Relaxed structures: IrO2

In IrO2, every O atom was replaced by S or Se. Each began in the structure of IrO2, and the atoms and the lattice relaxed within its symmetry.

IrO2 (P42/mnm), relaxed in GAM (VASP):
{"group": "P4_2/mnm", "cell": {"a": 4.553, "c": 3.181}, "sites": [["Ir", "2a", 0, 0, 0], ["O", "4f", 0.1922, 0.8078, 0.5]]}

IrO2 (P42/mnm), relaxed in rSCAN (VASP):
{"group": "P4_2/mnm", "cell": {"a": 4.501, "c": 3.174}, "sites": [["Ir", "2a", 0, 0, 0], ["O", "4f", 0.1913, 0.8087, 0.5]]}

IrS2 (P42/mnm), unstable to distortion according to a learned potential, relaxed in rSCAN (VASP):
{"group": "P4_2/mnm", "cell": {"a": 5.35, "c": 3.693}, "sites": [["Ir", "2a", 0, 0, 0], ["S", "4f", 0.192, 0.808, 0.5]]}

IrS2 (P42/mnm), unstable to distortion according to a learned potential, relaxed in HSE06 (our DFT code):
{"group": "P4_2/mnm", "cell": {"a": 5.314, "c": 3.674}, "sites": [["Ir", "2a", 0, 0, 0], ["S", "4f", 0.1915, 0.8085, 0.5]]}

IrS2 (P42/mnm), unstable to distortion according to a learned potential, relaxed in rev-vdW-DF2 (CP2K):
{"group": "P4_2/mnm", "cell": {"a": 5.345, "c": 3.707}, "sites": [["Ir", "2a", 0, 0, 0], ["S", "4f", 0.192, 0.808, 0.5]]}

IrSe2 (P42/mnm), unstable to distortion according to a learned potential, relaxed in optB88-vdW (VASP):
{"group": "P4_2/mnm", "cell": {"a": 5.708, "c": 3.953}, "sites": [["Ir", "2a", 0, 0, 0], ["Se", "4f", 0.1923, 0.8077, 0.5]]}

IrSe2 (P42/mnm), unstable to distortion according to a learned potential, relaxed in GAM (VASP):
{"group": "P4_2/mnm", "cell": {"a": 5.743, "c": 3.95}, "sites": [["Ir", "2a", 0, 0, 0], ["Se", "4f", 0.1904, 0.8096, 0.5]]}

IrSe2 (P42/mnm), unstable to distortion according to a learned potential, relaxed in rSCAN (VASP):
{"group": "P4_2/mnm", "cell": {"a": 5.658, "c": 3.905}, "sites": [["Ir", "2a", 0, 0, 0], ["Se", "4f", 0.1921, 0.8079, 0.5]]}

IrSe2 (P42/mnm), unstable to distortion according to a learned potential, relaxed in HSE06 (our DFT code):
{"group": "P4_2/mnm", "cell": {"a": 5.607, "c": 3.878}, "sites": [["Ir", "2a", 0, 0, 0], ["Se", "4f", 0.1916, 0.8084, 0.5]]}

IrSe2 (P42/mnm), unstable to distortion according to a learned potential, relaxed in rev-vdW-DF2 (CP2K):
{"group": "P4_2/mnm", "cell": {"a": 5.675, "c": 3.934}, "sites": [["Ir", "2a", 0, 0, 0], ["Se", "4f", 0.1922, 0.8078, 0.5]]}
